Crystal record: Cs2MoI3Br3 (P-3m1)

Cs2MoI3Br3 was derived from Cs2MoBr6 (P-3m1) by making a 2 + 2 superlattice of Br and I (0001) planes (on the ordered crystal's own axes).

Method
Structure relaxed by r2SCAN in the program VASP. Relaxed separately: PBEsol (GPAW).

Computing times, on virtual CPUs of a shared AMD EPYC server
Method | k-points | One run
r2SCAN (VASP) | 5×5×2 | not given
PBEsol (GPAW) | 5×5×2 | 4.9 min on 8 CPUs
MS-PBEl (VASP) | 5×5×2 | not given
HSE06 (VASP) | 3×3×1 | not given
One run is the wall time to compute the 18-atom cell from scratch, at fixed geometry with those k-points, plus any analysis of its bands, orbitals and charges, which differs between methods.

r2SCAN tends to overstate a metal's moments. r2SCAN often misses the gap of magnetic compounds like this one. The formation energy's elemental references include the Br2 molecule and the I2 molecule. Bulk Cs2MoI3Br3 (2 + 2 superlattice) was computed with parallel spins. At its relaxed geometry under PBEsol, one antiparallel start ends about 40 meV per magnetic atom higher, and no other order was tried.

Structure
data_Cs2MoI3Br3
_symmetry_space_group_name_H-M 'P-3m1'
_symmetry_Int_Tables_number 164
_cell_length_a 7.913
_cell_length_b 7.913
_cell_length_c 13.081
_cell_angle_alpha 90
_cell_angle_beta 90
_cell_angle_gamma 120
loop_
_atom_site_label
_atom_site_fract_x
_atom_site_fract_y
_atom_site_fract_z
I1 0.329 0.1645 0.3773
Br1 0.1538 0.3075 0.1122
Mo1 0 0 0
Mo2 0 0 0.5
Cs1 0.6667 0.3333 0.1074
Cs2 0.3333 0.6667 0.3604

Stability
At 0 K, the machine-learned potential PET-OMat-S finds no imaginary vibration in a supercell of 72 atoms.

Properties
Formation energy (eV/atom): r2SCAN gives −1.304, PBEsol gives −1.150
Spin moment per atom (μB): r2SCAN gives 0.22, PBEsol gives 0.22
Volume per atom (Å³): r2SCAN gives 39.40, PBEsol gives 36.84

It has no band gap in r2SCAN, and the states at the Fermi level are mainly Mo d and I p. The machine-learned potential PET-OMat-S disagrees on the volume per atom, giving 42.55 Å³. PBEsol+DMFT in the program w2dynamics has no result, as it moved more charge than its fixed density allows.